Computed properties of Pt2Ag7 (P-62m)

Pt2Ag7 was built from Pd2Ag7 (P-62m) by replacing Pd by Pt.

We optimised the atoms and lattice with plane-wave r2SCAN in VASP, keeping the symmetry. We then ran LDA (VASP) on the result. For comparison we relaxed it with PBEsol (GPAW) and the machine-learned potential PET-OMAD-S.

Computing times, on virtual CPUs of a shared AMD EPYC server
Method | k-points | One run
r2SCAN (VASP) | 5×5×11 | not given
PBEsol (GPAW) | 5×5×11 | 3.2 min on 2 CPUs
LDA (VASP) | 5×5×11 | not given
LAK (VASP) | 5×5×11 | not given
PET-OMAD-S | n/a | under 1 s on 1 CPU
One run is the wall time to compute the 9-atom cell from scratch, at fixed geometry with those k-points, plus any analysis of its bands, orbitals and charges, which differs between methods.

The density of states is a broadened average over interpolated bands, and can be 20% or more from the value at the Fermi level itself. A review of the runs doubts the formation energy from LDA (VASP) and LAK (VASP), as the result may owe much to the strain of another method's geometry.

data_Pt2Ag7
_symmetry_space_group_name_H-M 'P-62m'
_symmetry_Int_Tables_number 189
_cell_length_a 7.893
_cell_length_b 7.893
_cell_length_c 2.83
_cell_angle_alpha 90
_cell_angle_beta 90
_cell_angle_gamma 120
loop_
_atom_site_label
_atom_site_fract_x
_atom_site_fract_y
_atom_site_fract_z
Pt1 0.3333 0.6667 0
Ag1 0 0 0.5
Ag2 0 0.6925 0
Ag3 0 0.3624 0.5

Method | Formation energy (eV/atom) | Volume per atom (Å³) | Bulk modulus (GPa) | Density of states within 0.4 eV of E_F (states/eV per atom)
r2SCAN | 0.020 | 16.97 | n/a | 0.34
PBEsol | 0.050 | 16.37 | n/a | 0.38
PET-OMAD-S | 0.063 | 16.35 | 138 | n/a
LDA | n/a | n/a | n/a | 0.39

It has no band gap in r2SCAN, and the states at the Fermi level are mainly Pt d and Ag d.

At 0 K, PET-OMAD-S finds a vibration that is very soft or unstable.